Relaxed structures: TiRuGe

In TiRuGe, one Ge atom in 8 was replaced by Si or As. All runs used one cell of 24 atoms, in which the atoms and the lattice relaxed.

TiRuGe (Pnma), relaxed in HSE06:
{"group": "Pnma", "cell": {"a": 6.155, "b": 4.116, "c": 7.117}, "sites": [["Ge", "4c", 0.2324, 0.75, 0.3837], ["Ru", "4c", 0.1619, 0.25, 0.5507], ["Ti", "4c", 0.0018, 0.25, 0.2023]]}

Si substituting for Ge in TiRuGe (Pnma), 1 in 8, relaxed in r2SCAN:
24
Lattice="-6.1114 4.0161 0.0085 6.1114 4.0161 -0.0085 0.0106 4.0161 -7.341" pbc="T T T"
Ru 4.075 9.036 -6.999
Ru -2.065 9.036 -6.87
Ge 1.63 5.02 -6.426
Ge 1.701 9.036 -6.365
Ti -0.098 7.043 -5.931
Ti -0.098 11.03 -5.931
Ti 2.983 6.963 -5.076
Ti -3.129 7.093 -5.068
Ge -1.428 5.02 -4.605
Si -1.332 9.036 -4.608
Ru 0.976 5.02 -4.054
Ru 0.963 9.036 -4.054
Ru -1.064 2.973 -3.312
Ru -1.064 7.067 -3.312
Ge 1.4 3.011 -2.777
Ge 1.4 7.029 -2.777
Ti -2.937 5.02 -2.269
Ti 3.253 5.02 -2.341
Ti 0.102 1.004 -1.39
Ti 0.226 5.02 -1.35
Ge -1.647 3.045 -0.903
Ge -1.647 6.995 -0.903
Ru -4.093 3.003 -0.381
Ru 2.018 3.021 -0.389

Si substituting for Ge in TiRuGe (Pnma), 1 in 8, relaxed in PBEsol:
24
Lattice="-6.0249 3.9827 0.0102 6.0249 3.9827 -0.0102 0.0125 3.9827 -7.3699" pbc="T T T"
Ru 4.027 8.961 -7.027
Ru -2.026 8.961 -6.903
Ge 1.587 4.978 -6.444
Ge 1.66 8.961 -6.38
Ti -0.136 6.981 -5.976
Ti -0.136 10.942 -5.976
Ti 2.9 6.9 -5.075
Ti -3.125 7.039 -5.065
Ge -1.433 4.978 -4.632
Si -1.332 8.961 -4.635
Ru 0.967 4.978 -4.071
Ru 0.957 8.961 -4.068
Ru -1.047 2.952 -3.321
Ru -1.047 7.005 -3.321
Ge 1.403 2.986 -2.774
Ge 1.403 6.971 -2.774
Ti 3.237 4.978 -2.364
Ti -2.856 4.978 -2.291
Ti 0.14 0.996 -1.382
Ti 0.253 4.978 -1.342
Ge -1.601 3.019 -0.921
Ge -1.601 6.938 -0.921
Ru -4.033 2.979 -0.383
Ru 1.992 2.995 -0.393

As substituting for Ge in TiRuGe (Pnma), 1 in 8, relaxed in r2SCAN:
24
Lattice="-6.1444 3.99 0.0007 6.1444 3.99 -0.0007 0.0009 3.99 -7.3765" pbc="T T T"
Ru -2.068 8.978 -6.95
Ru 4.082 8.978 -6.974
Ge 1.644 4.988 -6.455
Ge 1.659 8.978 -6.46
Ti -0.139 6.971 -5.983
Ti -0.139 10.984 -5.983
Ti -3.223 6.985 -5.09
Ti 2.921 6.98 -5.09
Ge -1.43 4.988 -4.608
As -1.42 8.978 -4.607
Ru 0.993 4.988 -4.091
Ru 0.986 8.978 -4.103
Ru -1.011 2.985 -3.288
Ru -1.011 6.99 -3.288
Ge 1.422 2.988 -2.771
Ge 1.422 6.987 -2.771
Ti -2.914 4.988 -2.285
Ti 3.217 4.988 -2.291
Ti 0.153 0.998 -1.385
Ti 0.158 4.988 -1.396
Ge -1.644 2.996 -0.917
Ge -1.644 6.979 -0.917
Ru -4.074 2.995 -0.407
Ru 2.071 2.99 -0.408

As substituting for Ge in TiRuGe (Pnma), 1 in 8, relaxed in PBEsol:
24
Lattice="-6.0659 3.9697 0.0027 6.0659 3.9697 -0.0027 0.0033 3.9697 -7.3722" pbc="T T T"
Ru 4.033 8.932 -6.982
Ru -2.043 8.932 -6.948
Ge 1.597 4.962 -6.448
Ge 1.624 8.932 -6.442
Ti -0.156 6.94 -5.986
Ti -0.156 10.923 -5.986
Ti 2.869 6.932 -5.08
Ti -3.197 6.962 -5.077
Ge -1.436 4.962 -4.615
As -1.418 8.932 -4.607
Ru 0.979 4.962 -4.084
Ru 0.974 8.932 -4.093
Ru -0.996 2.972 -3.291
Ru -0.996 6.953 -3.291
Ge 1.427 2.972 -2.763
Ge 1.427 6.952 -2.763
Ti -2.855 4.962 -2.291
Ti 3.196 4.962 -2.305
Ti 0.165 0.992 -1.382
Ti 0.183 4.962 -1.382
Ge -1.602 2.984 -0.924
Ge -1.602 6.941 -0.924
Ru -4.022 2.978 -0.399
Ru 2.044 2.976 -0.402

As substituting for Ge in TiRuGe (Pnma), 1 in 8, relaxed in HSE06:
24
Lattice="-6.1455 4.0147 -0.0021 6.1455 4.0147 0.0021 -0.0024 4.0147 -7.2611" pbc="T T T"
Ru 4.076 9.033 -6.87
Ru -2.078 9.033 -6.844
Ge 1.644 5.018 -6.374
Ge 1.664 9.033 -6.379
Ti -0.089 7.021 -5.853
Ti -0.089 11.045 -5.853
Ti -3.171 7.032 -5.052
Ti 2.975 7.019 -5.05
Ge -1.426 5.018 -4.515
As -1.417 9.033 -4.515
Ru 0.986 5.018 -4.018
Ru 0.974 9.033 -4.031
Ru -1.01 3 -3.245
Ru -1.01 7.036 -3.245
Ge 1.415 3.007 -2.75
Ge 1.415 7.03 -2.75
Ti -2.973 5.018 -2.208
Ti 3.173 5.018 -2.218
Ti 0.1 1.004 -1.394
Ti 0.107 5.018 -1.415
Ge -1.65 3.015 -0.881
Ge -1.65 7.022 -0.881
Ru -4.069 3.015 -0.397
Ru 2.076 3.007 -0.395
